Orthorhombic Zn2SbTe from first principles

This crystal was derived from Cu2SbTe (Amm2) by replacing Cu by Zn.

How was it computed?
The geometry is from PBEsol (our DFT code, 420 eV cutoff) under symmetry constraints. Values from the hybrid HSE06 (our DFT code) follow a separate relaxation.

Computing times, on virtual CPUs of a shared AMD EPYC server
Method | k-points | One run
PBEsol (our DFT code) | 9×10×10 | 50 s on 1 CPU
r2SCAN (our DFT code) | 9×10×10 | 74 s on 1 CPU
OFR2 (VASP) | 9×10×10 | not given
HSE06 (our DFT code) | 7×8×8 | 74 s on 4 CPUs
One run is the wall time to compute the 4-atom cell from scratch, at fixed geometry with those k-points, plus any analysis of its bands, orbitals and charges, which differs between methods.

The cell's proportions changed by 25% as it relaxed. The plasma energy is the unscreened one, from the bands' slopes on the Fermi surface, which was sampled on a fine grid of its own, and not on the k-mesh. It is not the plasmon's energy, which is shifted by transitions between bands. Among metals that have been measured, Drude fits to optical data mostly come within 10% of such values for simple and noble metals. They are up to about 40% lower for transition metals and their compounds, and lower still for strongly correlated ones. The mean over directions is a root mean square. The resistivity is only the part that phonons cause in a perfect, ordered crystal, by the Boltzmann equation with harmonic phonons and no thermal expansion. In tests, half of 74 compounds measured 1.1 to 2 times r2SCAN's value, or 1.2 to 2.1 times PBEsol's, in part from their defects. A quarter measured more, carbides often several times as much, and a few about a third less than was computed. The mean over directions is the inverse of the mean conductivity, and is near a polycrystal's value. HSE06 tends to make a metal's bands too wide and its moments too large, so a GGA is often nearer to measurement.

Where are the atoms?
data_Zn2SbTe
_symmetry_space_group_name_H-M 'Amm2'
_symmetry_Int_Tables_number 38
_cell_length_a 4.945
_cell_length_b 5.443
_cell_length_c 6.617
_cell_angle_alpha 90
_cell_angle_beta 90
_cell_angle_gamma 90
loop_
_atom_site_label
_atom_site_fract_x
_atom_site_fract_y
_atom_site_fract_z
Zn1 0 0 0.0213
Zn2 0.5 0 0.8074
Sb1 0 0 0.6141
Te1 0.5 0 0.2241

What does the calculation predict?
Method | Formation energy (eV/atom) | Volume per atom (Å³) | Resistivity from phonons at 300 K (mean over directions), in μΩ cm | Drude plasma energy (mean over directions), in eV
PBEsol | −0.024 | 22.26 | 28.5 | 5.44
HSE06 | −0.077 | 24.07 | n/a | n/a

It has no band gap in PBEsol, and the states at the Fermi level are mainly Sb p and Te p. It has none in HSE06 either.

What is known of its stability?
At 0 K, PBEsol finds no imaginary vibration in a supercell of 108 atoms, though r2SCAN in our DFT code finds an imaginary vibration in a supercell of 72 atoms, which may only come from too few k-points.